Orthorhombic TiTaNb2Ru4 from first principles

The starting structure is that of NbRu (Pm-3m), with 1/4 of the Nb replaced by Ti and 1/4 of the Nb replaced by Ta in one ordered arrangement.

How was it computed?
VASP relaxed the cell in r2SCAN, with PBE PAW potentials (Ti_sv, Nb_sv, Ru_pv, Ta_pv), a 450 eV cutoff, Gaussian smearing of 0.1 eV. That geometry also served for LDA (GPAW). A copy was also relaxed with PBEsol (VASP) and the machine-learned potential MACE-MPA-0.

Computing times, on virtual CPUs of a shared server
Method | k-points | One run
r2SCAN (VASP) | 9×8×8 | not given
r2SCAN (GPAW) | 9×8×8 | 5 min on 8 CPUs
PBEsol (VASP) | 9×8×8 | not given
LDA (GPAW) | 9×8×8 | 1.9 min on 8 CPUs
MS2 (VASP) | 9×8×8 | not given
MACE-MPA-0 | n/a | under 1 s on 1 CPU
One run is the wall time to compute the 8-atom cell from scratch, at fixed geometry with those k-points, plus any analysis of its bands, orbitals and charges, which differs between methods.

A machine-learned potential finds that this structure, once disturbed, distorts and gains at least 21 meV per atom. The density of states is a broadened average over interpolated bands, and can be 20% or more from the value at the Fermi level itself. The k-mesh alone can make changes of about 3% in the density of states, so its trend here is hardly resolved.

Where are the atoms?
The crystal is orthorhombic (Amm2). Its primitive cell in extended XYZ format, in Å:
8
Lattice="4.3349 0 0 0 3.2965 4.3292 0 -3.2965 4.3292" pbc="T T T"
Ti 0 0 4.272
Nb 0 0 0.07
Nb 2.167 0 2.066
Ru 0 -1.562 6.491
Ru 0 1.562 6.491
Ru 2.167 1.514 4.329
Ru 2.167 -1.514 4.329
Ta 2.167 0 6.585

What does the calculation predict?
Property | r2SCAN | PBEsol | MACE-MPA-0 | LDA
Formation energy (eV/atom) | −0.426 | −0.356 | −0.384 | n/a
Volume per atom (Å³) | 15.47 | 15.14 | 15.77 | n/a
Bulk modulus (GPa) | n/a | n/a | 216 | n/a
Density of states at E_F (states/eV per atom) | 0.89 | 0.93 | n/a | 0.97

It has no band gap in r2SCAN, and the states at the Fermi level are mainly Ru d and Nb d.

What is known of its stability?
At 0 K, MACE-MPA-0 finds a vibration that is very soft or unstable.